Relaxed structures: Cd3STe2

In Cd3STe2, one S atom in 5 was replaced by P, Cl or Br. All runs used one cell of 30 atoms, in which the atoms and the lattice relaxed.

P substituting for S in Cd3STe2 (Imm2), 1 in 5, relaxed in r2SCAN:
30
Lattice="6.6752 -6.7194 3.1803 -6.6752 -6.7194 -3.1803 8.8861 0 -6.3302" pbc="T T T"
Te 4.439 -8.95 -7.887
Te 4.439 -4.489 -7.887
Cd -0.003 -6.719 -6.14
Cd 4.442 -6.719 -6.139
Cd 8.88 -6.719 -6.112
S -2.219 -6.719 -4.797
S 2.218 -6.719 -4.786
S 6.656 -6.719 -4.768
S 11.105 -6.719 -4.784
Te 6.681 -11.211 -4.707
Te 6.681 -2.228 -4.707
Cd -2.23 -8.786 -3.304
Cd 2.196 -8.802 -3.313
Cd 6.655 -8.773 -3.252
Cd 11.149 -8.765 -3.271
Cd -2.23 -4.653 -3.304
Cd 6.655 -4.666 -3.252
Cd 11.149 -4.674 -3.271
Cd 2.196 -4.637 -3.313
Te -0.012 -8.925 -1.558
Te 4.407 -8.925 -1.566
Te 8.908 -8.908 -1.565
Te -0.012 -4.514 -1.558
Te 4.407 -4.514 -1.566
Te 8.908 -4.531 -1.565
Cd 0.015 -11.419 -0.145
Cd 0.015 -2.02 -0.145
Cd 4.516 -6.719 0.265
Cd 8.837 -6.719 0.291
P 6.666 -6.719 1.572

P substituting for S in Cd3STe2 (Imm2), 1 in 5, relaxed in PBEsol:
30
Lattice="6.601 -6.6478 3.1512 -6.601 -6.6478 -3.1512 8.7863 0 -6.2704" pbc="T T T"
Te 4.388 -8.857 -7.813
Te 4.388 -4.439 -7.813
Cd -0.002 -6.648 -6.086
Cd 4.392 -6.648 -6.085
Cd 8.78 -6.648 -6.056
S -2.195 -6.648 -4.754
Te 6.608 -11.088 -4.661
S 2.193 -6.648 -4.743
S 6.58 -6.648 -4.725
S 10.981 -6.648 -4.74
Te 6.608 -2.208 -4.661
Cd -2.204 -8.691 -3.273
Cd 2.171 -8.709 -3.284
Cd -2.204 -4.604 -3.273
Cd 2.171 -4.587 -3.284
Cd 6.579 -8.677 -3.219
Cd 11.026 -8.67 -3.238
Cd 6.579 -4.619 -3.219
Cd 11.026 -4.625 -3.238
Te -0.012 -8.833 -1.541
Te 4.355 -8.83 -1.548
Te 8.809 -8.811 -1.548
Te -0.012 -4.462 -1.541
Te 4.355 -4.466 -1.548
Te 8.809 -4.484 -1.548
Cd 0.014 -11.295 -0.142
Cd 0.014 -2 -0.142
Cd 4.461 -6.648 0.26
Cd 8.743 -6.648 0.287
P 6.592 -6.648 1.556

P substituting for S in Cd3STe2 (Imm2), 1 in 5, relaxed in HSE06:
30
Lattice="6.6559 -6.7243 3.1858 -6.6559 -6.7243 -3.1858 8.8779 0 -6.3782" pbc="T T T"
Te 4.447 -8.954 -7.937
Te 4.447 -4.495 -7.937
Cd 0.003 -6.724 -6.179
Cd 4.443 -6.724 -6.183
Cd 8.87 -6.724 -6.164
S -2.202 -6.724 -4.814
S 2.223 -6.724 -4.811
S 6.652 -6.724 -4.796
S 11.087 -6.724 -4.817
Te 6.674 -11.218 -4.742
Te 6.674 -2.231 -4.742
Cd -2.22 -8.791 -3.32
Cd 2.198 -8.807 -3.332
Cd 6.645 -8.783 -3.282
Cd 11.124 -8.777 -3.31
Cd -2.22 -4.658 -3.32
Cd 6.645 -4.665 -3.282
Cd 11.124 -4.672 -3.31
Cd 2.198 -4.642 -3.332
Te -0.005 -8.932 -1.564
Te 4.406 -8.933 -1.577
Te 8.895 -8.921 -1.586
Te -0.005 -4.517 -1.564
Te 4.406 -4.515 -1.577
Te 8.895 -4.528 -1.586
Cd 0.007 -11.427 -0.146
Cd 0.007 -2.022 -0.146
Cd 4.502 -6.724 0.256
Cd 8.814 -6.724 0.265
P 6.655 -6.724 1.571

Cl substituting for S in Cd3STe2 (Imm2), 1 in 5, relaxed in r2SCAN:
30
Lattice="6.8191 -6.7685 3.1553 -6.8191 -6.7685 -3.1553 9.0925 0 -6.311" pbc="T T T"
Te 4.567 -8.969 -7.886
Te 4.567 -4.568 -7.886
Cd 0.089 -6.768 -6.063
Cd 4.546 -6.768 -6.071
Cd 9.031 -6.768 -6.088
S 6.797 -6.768 -4.765
Te 6.789 -11.327 -4.718
S -2.167 -6.768 -4.743
S 2.32 -6.768 -4.742
S 11.252 -6.768 -4.717
Te 6.789 -2.21 -4.718
Cd -2.266 -8.855 -3.271
Cd 11.339 -8.883 -3.269
Cd 2.306 -8.85 -3.257
Cd 6.816 -8.846 -3.286
Cd -2.266 -4.682 -3.271
Cd 2.306 -4.687 -3.257
Cd 6.816 -4.691 -3.286
Cd 11.339 -4.654 -3.269
Te 0.012 -8.968 -1.594
Te 4.565 -9 -1.561
Te 9.071 -9.013 -1.571
Te 0.012 -4.569 -1.594
Te 4.565 -4.537 -1.561
Te 9.071 -4.524 -1.571
Cd -0.011 -11.298 -0.016
Cd -0.011 -2.239 -0.016
Cd 4.25 -6.768 0.132
Cd 9.375 -6.768 0.108
Cl 6.79 -6.768 1.566

Cl substituting for S in Cd3STe2 (Imm2), 1 in 5, relaxed in PBEsol:
30
Lattice="6.7457 -6.695 3.1256 -6.7457 -6.695 -3.1256 8.9944 0 -6.2512" pbc="T T T"
Te 4.518 -8.874 -7.808
Te 4.518 -4.516 -7.808
Cd 0.085 -6.695 -6.009
Cd 4.494 -6.695 -6.016
Cd 8.935 -6.695 -6.032
Te 6.714 -11.203 -4.672
S -2.146 -6.695 -4.699
S 2.292 -6.695 -4.698
S 6.723 -6.695 -4.724
S 11.13 -6.695 -4.673
Te 6.714 -2.187 -4.672
Cd 6.744 -8.749 -3.255
Cd 6.744 -4.641 -3.255
Cd -2.243 -8.757 -3.237
Cd 11.216 -8.784 -3.236
Cd 2.282 -8.75 -3.221
Cd -2.243 -4.633 -3.237
Cd 2.282 -4.64 -3.221
Cd 11.216 -4.606 -3.236
Te 0.011 -8.871 -1.579
Te 8.971 -8.921 -1.556
Te 0.011 -4.519 -1.579
Te 8.971 -4.469 -1.556
Te 4.519 -8.905 -1.546
Te 4.519 -4.485 -1.546
Cd -0.011 -11.183 -0.019
Cd -0.011 -2.207 -0.019
Cd 4.212 -6.695 0.134
Cd 9.269 -6.695 0.103
Cl 6.729 -6.695 1.541

Cl substituting for S in Cd3STe2 (Imm2), 1 in 5, relaxed in HSE06:
30
Lattice="6.8239 -6.7658 3.1669 -6.8239 -6.7658 -3.1669 9.1036 0 -6.3443" pbc="T T T"
Te 4.578 -8.967 -7.926
Te 4.578 -4.565 -7.926
Cd 9.09 -11.285 -6.347
Cd 9.09 -2.247 -6.347
Cd 0.096 -6.766 -6.102
Cd 4.549 -6.766 -6.105
Cd 9.04 -6.766 -6.124
S -2.158 -6.766 -4.761
S 2.322 -6.766 -4.763
S 6.805 -6.766 -4.789
Te 6.797 -11.315 -4.739
S 11.266 -6.766 -4.744
Te 6.797 -2.217 -4.739
Cd -2.265 -8.854 -3.282
Cd 11.358 -8.881 -3.29
Cd 2.303 -8.85 -3.274
Cd 6.82 -8.837 -3.296
Cd -2.265 -4.677 -3.282
Cd 2.303 -4.682 -3.274
Cd 6.82 -4.695 -3.296
Cd 11.358 -4.65 -3.29
Te 0.012 -8.967 -1.6
Te 4.565 -8.996 -1.576
Te 9.087 -9.01 -1.592
Te 0.012 -4.565 -1.6
Te 4.565 -4.535 -1.576
Te 9.087 -4.521 -1.592
Cd 4.238 -6.766 0.115
Cd 9.42 -6.766 0.076
Cl 6.77 -6.766 1.599

Br substituting for S in Cd3STe2 (Imm2), 1 in 5, relaxed in r2SCAN:
30
Lattice="6.8327 -6.7817 3.1669 -6.8327 -6.7817 -3.1669 9.1103 0 -6.3337" pbc="T T T"
Te 4.594 -8.99 -7.9
Te 4.594 -4.574 -7.9
Cd 9.102 -11.245 -6.29
Cd 9.102 -2.318 -6.29
Cd 0.101 -6.782 -6.081
Cd 4.549 -6.782 -6.086
Cd 9.035 -6.782 -6.11
S -2.157 -6.782 -4.758
S 2.325 -6.782 -4.754
S 6.804 -6.782 -4.78
Te 6.794 -11.342 -4.714
S 11.255 -6.782 -4.731
Te 6.794 -2.221 -4.714
Cd -2.271 -8.874 -3.288
Cd 2.304 -8.876 -3.28
Cd 6.821 -8.853 -3.289
Cd 11.377 -8.899 -3.283
Cd -2.271 -4.689 -3.288
Cd 2.304 -4.687 -3.28
Cd 6.821 -4.71 -3.289
Cd 11.377 -4.664 -3.283
Te 0.01 -8.972 -1.605
Te 4.559 -9.023 -1.578
Te 9.096 -9.033 -1.597
Te 0.01 -4.591 -1.605
Te 4.559 -4.54 -1.578
Te 9.096 -4.531 -1.597
Cd 4.189 -6.782 0.089
Cd 9.459 -6.782 0.06
Br 6.819 -6.782 1.546

Br substituting for S in Cd3STe2 (Imm2), 1 in 5, relaxed in PBEsol:
30
Lattice="6.7599 -6.7066 3.1359 -6.7599 -6.7066 -3.1359 9.0132 0 -6.2714" pbc="T T T"
Te 4.546 -8.892 -7.821
Te 4.546 -4.521 -7.821
Cd 9.005 -11.132 -6.233
Cd 9.005 -2.282 -6.233
Cd 8.94 -6.707 -6.052
Cd 0.099 -6.707 -6.024
Cd 4.499 -6.707 -6.028
Te 6.72 -11.215 -4.666
S -2.134 -6.707 -4.714
S 2.299 -6.707 -4.709
S 6.731 -6.707 -4.737
S 11.134 -6.707 -4.685
Te 6.72 -2.198 -4.666
Cd -2.247 -8.774 -3.254
Cd 6.75 -8.753 -3.257
Cd 6.75 -4.66 -3.257
Cd -2.247 -4.64 -3.254
Cd 2.28 -8.775 -3.243
Cd 11.254 -8.799 -3.248
Cd 2.28 -4.638 -3.243
Cd 11.254 -4.614 -3.248
Te 0.009 -8.873 -1.59
Te 4.513 -8.926 -1.562
Te 8.998 -8.937 -1.58
Te 0.009 -4.54 -1.59
Te 4.513 -4.487 -1.562
Te 8.998 -4.476 -1.58
Cd 4.153 -6.707 0.094
Cd 9.347 -6.707 0.064
Br 6.752 -6.707 1.521

Br substituting for S in Cd3STe2 (Imm2), 1 in 5, relaxed in HSE06:
30
Lattice="6.8365 -6.7767 3.1788 -6.8365 -6.7767 -3.1788 9.1172 0 -6.3615" pbc="T T T"
Te 4.6 -8.986 -7.935
Te 4.6 -4.567 -7.935
Cd 9.11 -11.229 -6.31
Cd 9.11 -2.324 -6.31
Cd 0.099 -6.777 -6.118
Cd 4.546 -6.777 -6.116
Cd 9.039 -6.777 -6.134
S -2.158 -6.777 -4.779
S 2.318 -6.777 -4.774
S 6.803 -6.777 -4.798
S 11.267 -6.777 -4.754
Te 6.802 -11.326 -4.735
Te 6.802 -2.227 -4.735
Cd -2.272 -8.871 -3.3
Cd 2.299 -8.872 -3.294
Cd 11.391 -8.892 -3.297
Cd 6.824 -8.842 -3.294
Cd -2.272 -4.683 -3.3
Cd 2.299 -4.681 -3.294
Cd 6.824 -4.711 -3.294
Cd 11.391 -4.662 -3.297
Te 0.007 -8.965 -1.611
Te 4.557 -9.015 -1.591
Te 9.109 -9.026 -1.612
Te 0.007 -4.589 -1.611
Te 4.557 -4.538 -1.591
Te 9.109 -4.528 -1.612
Cd 9.473 -6.777 0.048
Cd 4.194 -6.777 0.086
Br 6.839 -6.777 1.563
